Relaxed structures: Al2SeS

Biaxial strain was applied to Al2SeS in the (0001) plane. Positive strain is tensile. The atoms and the rest of the lattice relaxed, so that the only stress is the imposed one.

Al2SeS (P3m1), relaxed in PBE+D3(BJ) (VASP):
{"group": "P3m1", "cell": {"a": 3.637, "c": 15.978}, "sites": [["Al", "1b", "1/3", "2/3", 0.4275], ["Al", "1b", "1/3", "2/3", 0.5882], ["Al", "1c", "2/3", "1/3", 0.0724], ["Al", "1c", "2/3", "1/3", 0.9118], ["S", "1a", 0, 0, 0.8477], ["S", "1c", "2/3", "1/3", 0.6524], ["Se", "1a", 0, 0, 0.1487], ["Se", "1c", "2/3", "1/3", 0.3513]]}

Al2SeS (P3m1), -0.8% biaxial strain in the (0001) plane, relaxed in PBE+D3(BJ) (VASP):
{"group": "P3m1", "cell": {"a": 3.607, "c": 16.046}, "sites": [["Al", "1b", "1/3", "2/3", 0.4277], ["Al", "1b", "1/3", "2/3", 0.5878], ["Al", "1c", "2/3", "1/3", 0.0722], ["Al", "1c", "2/3", "1/3", 0.9122], ["S", "1a", 0, 0, 0.8474], ["S", "1c", "2/3", "1/3", 0.6526], ["Se", "1a", 0, 0, 0.149], ["Se", "1c", "2/3", "1/3", 0.351]]}

Al2SeS (P3m1), +0.8% biaxial strain in the (0001) plane, relaxed in PBE+D3(BJ) (VASP):
{"group": "P3m1", "cell": {"a": 3.666, "c": 15.907}, "sites": [["Al", "1b", "1/3", "2/3", 0.4273], ["Al", "1b", "1/3", "2/3", 0.5886], ["Al", "1c", "2/3", "1/3", 0.0727], ["Al", "1c", "2/3", "1/3", 0.9113], ["S", "1a", 0, 0, 0.8479], ["S", "1c", "2/3", "1/3", 0.6522], ["Se", "1a", 0, 0, 0.1484], ["Se", "1c", "2/3", "1/3", 0.3516]]}

Al2SeS (P3m1), +1.6% biaxial strain in the (0001) plane, relaxed in PBE+D3(BJ) (VASP):
{"group": "P3m1", "cell": {"a": 3.695, "c": 15.838}, "sites": [["Al", "1b", "1/3", "2/3", 0.4271], ["Al", "1b", "1/3", "2/3", 0.5891], ["Al", "1c", "2/3", "1/3", 0.0728], ["Al", "1c", "2/3", "1/3", 0.9109], ["S", "1a", 0, 0, 0.8481], ["S", "1c", "2/3", "1/3", 0.652], ["Se", "1a", 0, 0, 0.148], ["Se", "1c", "2/3", "1/3", 0.352]]}

Al2SeS (P3m1), +1.6% biaxial strain in the (0001) plane, other dimensions held, relaxed in PBE+D3(BJ) (VASP):
{"group": "P3m1", "cell": {"a": 3.695, "c": 15.979}, "sites": [["Al", "1b", "1/3", "2/3", 0.4276], ["Al", "1b", "1/3", "2/3", 0.5884], ["Al", "1c", "2/3", "1/3", 0.0724], ["Al", "1c", "2/3", "1/3", 0.9116], ["S", "1a", 0, 0, 0.8492], ["S", "1c", "2/3", "1/3", 0.6509], ["Se", "1a", 0, 0, 0.147], ["Se", "1c", "2/3", "1/3", 0.353]]}
